HfSiN2 (P-6m2)

This crystal was derived from HfTiN2 (P-6m2; itself made from HfC by substitution) by replacing Ti by Si.

Structure relaxed by PBE in the program VASP. Relaxed separately: the machine-learned potential PET-OMat-S.

Computing times, on virtual CPUs of a shared server
Method | k-points | One run
PBE (VASP) | 16×16×8 | 42 s on 1 CPU
rSCAN (VASP) | 16×16×8 | 5.2 min on 1 CPU
PET-OMat-S | n/a | under 1 s on 1 CPU
One run is the wall time to compute the 4-atom cell from scratch, at fixed geometry with those k-points, plus any analysis of its bands, orbitals and charges, which differs between methods.

A machine-learned potential finds that this structure, once disturbed, distorts and gains at least 384 meV per atom. The density of states is a broadened average over interpolated bands, and can be 20% or more from the value at the Fermi level itself.

The crystal is hexagonal (P-6m2). Its primitive cell in fractional coordinates:
a, b, c = 2.875, 2.875, 5.668 Å; α, β, γ = 90°, 90°, 120°
N 0 0 0.7915
N 0 0 0.2085
Si 0.3333 0.6667 0
Hf 0.6667 0.3333 0.5

Property | PBE | PET-OMat-S
Formation energy (eV/atom) | −0.361 | −0.416
Volume per atom (Å³) | 10.14 | 10.24
Density of states at E_F (states/eV per atom) | 0.10 | n/a

It has no band gap in PBE. In GPAW, PBE gives a formation energy of −0.298 eV/atom.

At 0 K, PET-OMat-S finds it unstable against strain.